Relaxed structures: Ga3PAs2

One point defect at a time was put into Ga3PAs2: P-on-Ga antisite (site 2 of 6); Ga vacancy (site 4 of 6); As vacancy (site 1 of 4). The perfect cell has 36 atoms. Its lattice was held, and the atoms relaxed.

A neutral P-on-Ga antisite (site 2 of 6) in Ga3PAs2 (P3m1), 36-atom cell, spin-polarized, relaxed in r2SCAN (VASP):
{"group": "P31m", "cell": {"a": 6.852, "c": 19.374}, "sites": [["As", "1a", 0, 0, 0.7931], ["As", "2b", "1/3", "2/3", 0.7941], ["As", "3c", 0, 0.3307, 0.4519], ["As", "3c", 0, 0.3327, 0.9647], ["As", "3c", 0, 0.6657, 0.6228], ["Ga", "1a", 0, 0, 0.6662], ["Ga", "2b", "1/3", "2/3", 0.1679], ["Ga", "2b", "1/3", "2/3", 0.6672], ["Ga", "3c", 0, 0.3326, 0.8378], ["Ga", "3c", 0, 0.3333, 0.3248], ["Ga", "3c", 0, 0.6652, 0.4959], ["Ga", "3c", 0, 0.6659, 0.0087], ["P", "1a", 0, 0, 0.1616], ["P", "1a", 0, 0, 0.2812], ["P", "2b", "1/3", "2/3", 0.2889], ["P", "3c", 0, 0.6508, 0.1305]]}

A neutral P-on-Ga antisite (site 2 of 6) in Ga3PAs2 (P3m1), 36-atom cell, spin-polarized, relaxed in PBEsol (VASP):
{"group": "P31m", "cell": {"a": 6.842, "c": 19.337}, "sites": [["As", "1a", 0, 0, 0.7933], ["As", "2b", "1/3", "2/3", 0.7941], ["As", "3c", 0, 0.3302, 0.4514], ["As", "3c", 0, 0.3332, 0.9651], ["As", "3c", 0, 0.6656, 0.6226], ["Ga", "1a", 0, 0, 0.6661], ["Ga", "2b", "1/3", "2/3", 0.1683], ["Ga", "2b", "1/3", "2/3", 0.6671], ["Ga", "3c", 0, 0.3329, 0.8379], ["Ga", "3c", 0, 0.333, 0.3241], ["Ga", "3c", 0, 0.6648, 0.4957], ["Ga", "3c", 0, 0.6668, 0.0092], ["P", "1a", 0, 0, 0.1612], ["P", "1a", 0, 0, 0.2803], ["P", "2b", "1/3", "2/3", 0.2891], ["P", "3c", 0, 0.6549, 0.1312]]}

A neutral Ga vacancy (site 4 of 6) in Ga3PAs2 (P3m1), 36-atom cell, relaxed in r2SCAN (VASP):
{"group": "P31m", "cell": {"a": 6.852, "c": 19.374}, "sites": [["As", "1a", 0, 0, 0.6115], ["As", "2b", "1/3", "2/3", 0.6222], ["As", "3c", 0, 0.3322, 0.791], ["As", "3c", 0, 0.6665, 0.9622], ["As", "3c", 0, 0.7007, 0.4586], ["Ga", "1a", 0, 0, 0.0066], ["Ga", "2b", "1/3", "2/3", 0.0065], ["Ga", "2b", "1/3", "2/3", 0.4947], ["Ga", "3c", 0, 0.3245, 0.6625], ["Ga", "3c", 0, 0.3342, 0.1687], ["Ga", "3c", 0, 0.6668, 0.8347], ["Ga", "3c", 0, 0.6692, 0.3315], ["P", "1a", 0, 0, 0.1293], ["P", "2b", "1/3", "2/3", 0.1289], ["P", "3c", 0, 0.3343, 0.2912]]}

A neutral Ga vacancy (site 4 of 6) in Ga3PAs2 (P3m1), 36-atom cell, relaxed in PBEsol (VASP):
{"group": "P31m", "cell": {"a": 6.842, "c": 19.337}, "sites": [["As", "1a", 0, 0, 0.605], ["As", "2b", "1/3", "2/3", 0.6214], ["As", "3c", 0, 0.3318, 0.79], ["As", "3c", 0, 0.6664, 0.9623], ["As", "3c", 0, 0.7099, 0.4599], ["Ga", "1a", 0, 0, 0.0073], ["Ga", "2b", "1/3", "2/3", 0.0072], ["Ga", "2b", "1/3", "2/3", 0.4936], ["Ga", "3c", 0, 0.3207, 0.6615], ["Ga", "3c", 0, 0.3342, 0.1694], ["Ga", "3c", 0, 0.6664, 0.8346], ["Ga", "3c", 0, 0.6694, 0.3324], ["P", "1a", 0, 0, 0.1301], ["P", "2b", "1/3", "2/3", 0.1296], ["P", "3c", 0, 0.3345, 0.2921]]}

A neutral As vacancy (site 1 of 4) in Ga3PAs2 (P3m1), 36-atom cell, spin-polarized, relaxed in r2SCAN (VASP):
{"group": "P31m", "cell": {"a": 6.852, "c": 19.374}, "sites": [["As", "1a", 0, 0, 0.9628], ["As", "2b", "1/3", "2/3", 0.4578], ["As", "2b", "1/3", "2/3", 0.9631], ["As", "3c", 0, 0.3301, 0.6198], ["As", "3c", 0, 0.6653, 0.7918], ["Ga", "1a", 0, 0, 0.3251], ["Ga", "1a", 0, 0, 0.8349], ["Ga", "2b", "1/3", "2/3", 0.3328], ["Ga", "2b", "1/3", "2/3", 0.8357], ["Ga", "3c", 0, 0.2873, 0.4913], ["Ga", "3c", 0, 0.3335, 0.0069], ["Ga", "3c", 0, 0.6671, 0.6641], ["Ga", "3c", 0, 0.6686, 0.1689], ["P", "3c", 0, 0.3342, 0.1299], ["P", "3c", 0, 0.6659, 0.2923]]}

A neutral As vacancy (site 1 of 4) in Ga3PAs2 (P3m1), 36-atom cell, spin-polarized, relaxed in PBEsol (VASP):
{"group": "P31m", "cell": {"a": 6.842, "c": 19.337}, "sites": [["As", "1a", 0, 0, 0.963], ["As", "2b", "1/3", "2/3", 0.4581], ["As", "2b", "1/3", "2/3", 0.9634], ["As", "3c", 0, 0.3298, 0.6182], ["As", "3c", 0, 0.6649, 0.7912], ["Ga", "1a", 0, 0, 0.3292], ["Ga", "1a", 0, 0, 0.8346], ["Ga", "2b", "1/3", "2/3", 0.3327], ["Ga", "2b", "1/3", "2/3", 0.8359], ["Ga", "3c", 0, 0.2808, 0.4894], ["Ga", "3c", 0, 0.3335, 0.0076], ["Ga", "3c", 0, 0.6674, 0.6632], ["Ga", "3c", 0, 0.6694, 0.1697], ["P", "3c", 0, 0.3346, 0.1306], ["P", "3c", 0, 0.6666, 0.2931]]}
